Hexagonal Rh2Cu3Al3 from first principles

Rh2Cu3Al3 was derived from Ir2Cu3Al3 (P-6m2; itself made from IrAl3 by substitution) by replacing Ir by Rh.

How was it computed?
We optimised the atoms and lattice with plane-wave PBE in VASP, keeping the symmetry. For comparison we relaxed it with the machine-learned potential SevenNet-l3i5.

Computing times, on virtual CPUs of a shared server
Method | k-points | One run
PBE (VASP) | 11×11×5 | 2.4 min on 1 CPU
SevenNet-l3i5 | n/a | under 1 s on 1 CPU
One run is the wall time to compute the 8-atom cell from scratch, at fixed geometry with those k-points, plus any analysis of its bands, orbitals and charges, which differs between methods.

A machine-learned potential finds that this structure, once disturbed, distorts and gains at least 114 meV per atom. The density of states is a broadened average over interpolated bands, and can be 20% or more from the value at the Fermi level itself.

Where are the atoms?
{"space_group": "P-6m2 (No. 187)", "abc_angstrom": [4.202, 4.202, 7.652], "angles": [90, 90, 120], "sites": [["Al", "1d", 0.3333, 0.6667, 0.5], ["Al", "2g", 0, 0, 0.1737], ["Cu", "1c", 0.3333, 0.6667, 0], ["Cu", "2i", 0.6667, 0.3333, 0.3377], ["Rh", "1e", 0.6667, 0.3333, 0], ["Rh", "1b", 0, 0, 0.5]]}

What does the calculation predict?
Property | PBE | SevenNet-l3i5
Formation energy (eV/atom) | −0.362 | −0.398
Volume per atom (Å³) | 14.62 | 14.80
Bulk modulus (GPa) | n/a | 137
Density of states at E_F (states/eV per atom) | 0.44 | n/a

It has no band gap in PBE, and the states at the Fermi level are mainly Rh d and Cu d.

What is known of its stability?
At 0 K, SevenNet-l3i5 finds it unstable, with imaginary vibration at the zone centre (down to 53i cm⁻¹).